Relaxed structures: Cu3VO4

In Cu3VO4, every Cu atom was replaced by Na or Ag. Each began in the structure of Cu3VO4, and the atoms and the lattice relaxed within its symmetry.

Ag3VO4 (I-42m), unstable to distortion according to a learned potential, relaxed in PBE:
{"group": "I-42m", "cell": {"a": 5.039, "c": 9.929}, "sites": [["Ag", "2b", 0, 0, 0.5], ["Ag", "4d", 0, 0.5, 0.25], ["O", "8i", 0.1994, 0.1994, 0.1008], ["V", "2a", 0, 0, 0]]}
